Relaxed structures: Ca2Zn2SiGe

In Ca2Zn2SiGe, every Ge atom was replaced by Al, Ga or As. Each began in the structure of Ca2Zn2SiGe, and the atoms and the lattice relaxed within its symmetry.

Ca2Zn2SiGe (P-6m2), relaxed in PBEsol (our DFT code):
{"group": "P-6m2", "cell": {"a": 4.214, "c": 8.064}, "sites": [["Ca", "2g", 0, 0, 0.2485], ["Ge", "1d", "1/3", "2/3", 0.5], ["Si", "1e", "2/3", "1/3", 0], ["Zn", "1c", "1/3", "2/3", 0], ["Zn", "1f", "2/3", "1/3", 0.5]]}

Ca2Zn2SiGe (P-6m2), relaxed in SG4 (VASP):
{"group": "P-6m2", "cell": {"a": 4.227, "c": 8.019}, "sites": [["Ca", "2g", 0, 0, 0.2483], ["Ge", "1d", "1/3", "2/3", 0.5], ["Si", "1e", "2/3", "1/3", 0], ["Zn", "1c", "1/3", "2/3", 0], ["Zn", "1f", "2/3", "1/3", 0.5]]}

Ca2Zn2SiGe (P-6m2), relaxed in HSE06 (our DFT code):
{"group": "P-6m2", "cell": {"a": 4.269, "c": 8.249}, "sites": [["Ca", "2g", 0, 0, 0.2488], ["Ge", "1d", "1/3", "2/3", 0.5], ["Si", "1e", "2/3", "1/3", 0], ["Zn", "1c", "1/3", "2/3", 0], ["Zn", "1f", "2/3", "1/3", 0.5]]}

Ca2Zn2SiAl (P-6m2), unstable to distortion according to a learned potential, relaxed in SG4 (VASP):
{"group": "P-6m2", "cell": {"a": 4.361, "c": 7.562}, "sites": [["Al", "1d", "1/3", "2/3", 0.5], ["Ca", "2g", 0, 0, 0.2471], ["Si", "1e", "2/3", "1/3", 0], ["Zn", "1c", "1/3", "2/3", 0], ["Zn", "1f", "2/3", "1/3", 0.5]]}

Ca2Zn2SiAl (P-6m2), unstable to distortion according to a learned potential, relaxed in HSE06 (our DFT code) (doubtful: it relaxed to a cell whose proportions differ from the given one's by over 8%):
{"group": "P-6m2", "cell": {"a": 4.333, "c": 8.275}, "sites": [["Al", "1d", "1/3", "2/3", 0.5], ["Ca", "2g", 0, 0, 0.2426], ["Si", "1e", "2/3", "1/3", 0], ["Zn", "1c", "1/3", "2/3", 0], ["Zn", "1f", "2/3", "1/3", 0.5]]}

Ca2Zn2SiGa (P-6m2), relaxed in SG4 (VASP):
{"group": "P-6m2", "cell": {"a": 4.315, "c": 7.587}, "sites": [["Ca", "2g", 0, 0, 0.2508], ["Ga", "1d", "1/3", "2/3", 0.5], ["Si", "1e", "2/3", "1/3", 0], ["Zn", "1c", "1/3", "2/3", 0], ["Zn", "1f", "2/3", "1/3", 0.5]]}

Ca2Zn2SiGa (P-6m2), relaxed in HSE06 (our DFT code):
{"group": "P-6m2", "cell": {"a": 4.304, "c": 8.218}, "sites": [["Ca", "2g", 0, 0, 0.2456], ["Ga", "1d", "1/3", "2/3", 0.5], ["Si", "1e", "2/3", "1/3", 0], ["Zn", "1c", "1/3", "2/3", 0], ["Zn", "1f", "2/3", "1/3", 0.5]]}

Ca2Zn2SiAs (P-6m2), relaxed in SG4 (VASP):
{"group": "P-6m2", "cell": {"a": 4.16, "c": 8.325}, "sites": [["As", "1d", "1/3", "2/3", 0.5], ["Ca", "2g", 0, 0, 0.2388], ["Si", "1e", "2/3", "1/3", 0], ["Zn", "1c", "1/3", "2/3", 0], ["Zn", "1f", "2/3", "1/3", 0.5]]}

Ca2Zn2SiAs (P-6m2), relaxed in r2SCAN (our DFT code):
{"group": "P-6m2", "cell": {"a": 4.158, "c": 8.568}, "sites": [["As", "1d", "1/3", "2/3", 0.5], ["Ca", "2g", 0, 0, 0.237], ["Si", "1e", "2/3", "1/3", 0], ["Zn", "1c", "1/3", "2/3", 0], ["Zn", "1f", "2/3", "1/3", 0.5]]}

Ca2Zn2SiAs (P-6m2), relaxed in HSE06 (our DFT code):
{"group": "P-6m2", "cell": {"a": 4.195, "c": 8.578}, "sites": [["As", "1d", "1/3", "2/3", 0.5], ["Ca", "2g", 0, 0, 0.2363], ["Si", "1e", "2/3", "1/3", 0], ["Zn", "1c", "1/3", "2/3", 0], ["Zn", "1f", "2/3", "1/3", 0.5]]}
